Relaxed structures: CdZnSSe

In CdZnSSe, one Zn atom in 9 (site 3 of 3) was replaced by Li or In. All runs used one cell of 36 atoms, in which the atoms and the lattice relaxed.

Li substituting for Zn (site 3 of 3) in CdZnSSe (P3m1), 1 in 9, relaxed in PBE (Quantum ESPRESSO):
{"group": "P31m", "cell": {"a": 7.072, "c": 20.499}, "sites": [["Cd", "1a", 0, 0, 0.0124], ["Cd", "2b", "1/3", "2/3", 0.0099], ["Cd", "3c", 0, 0.6622, 0.486], ["Cd", "3c", 0, 0.6686, 0.8233], ["Li", "1a", 0, 0, 0.336], ["S", "3c", 0, 0.6511, 0.3649], ["S", "3c", 0, 0.665, 0.0549], ["S", "3c", 0, 0.6677, 0.6989], ["Se", "1a", 0, 0, 0.2105], ["Se", "1a", 0, 0, 0.5431], ["Se", "1a", 0, 0, 0.8808], ["Se", "2b", "1/3", "2/3", 0.2105], ["Se", "2b", "1/3", "2/3", 0.5463], ["Se", "2b", "1/3", "2/3", 0.879], ["Zn", "1a", 0, 0, 0.664], ["Zn", "2b", "1/3", "2/3", 0.335], ["Zn", "2b", "1/3", "2/3", 0.6664], ["Zn", "3c", 0, 0.6706, 0.171]]}

In substituting for Zn (site 3 of 3) in CdZnSSe (P3m1), 1 in 9, spin-polarized, relaxed in PBE (Quantum ESPRESSO):
{"group": "P31m", "cell": {"a": 7.171, "c": 20.417}, "sites": [["Cd", "1a", 0, 0, 0.0103], ["Cd", "2b", "1/3", "2/3", 0.0076], ["Cd", "3c", 0, 0.6603, 0.4934], ["Cd", "3c", 0, 0.669, 0.8245], ["In", "1a", 0, 0, 0.3383], ["S", "3c", 0, 0.6285, 0.3681], ["S", "3c", 0, 0.6648, 0.0526], ["S", "3c", 0, 0.6683, 0.6992], ["Se", "1a", 0, 0, 0.2037], ["Se", "1a", 0, 0, 0.5424], ["Se", "1a", 0, 0, 0.8796], ["Se", "2b", "1/3", "2/3", 0.2085], ["Se", "2b", "1/3", "2/3", 0.548], ["Se", "2b", "1/3", "2/3", 0.8773], ["Zn", "1a", 0, 0, 0.6652], ["Zn", "2b", "1/3", "2/3", 0.3306], ["Zn", "2b", "1/3", "2/3", 0.6691], ["Zn", "3c", 0, 0.6623, 0.1676]]}
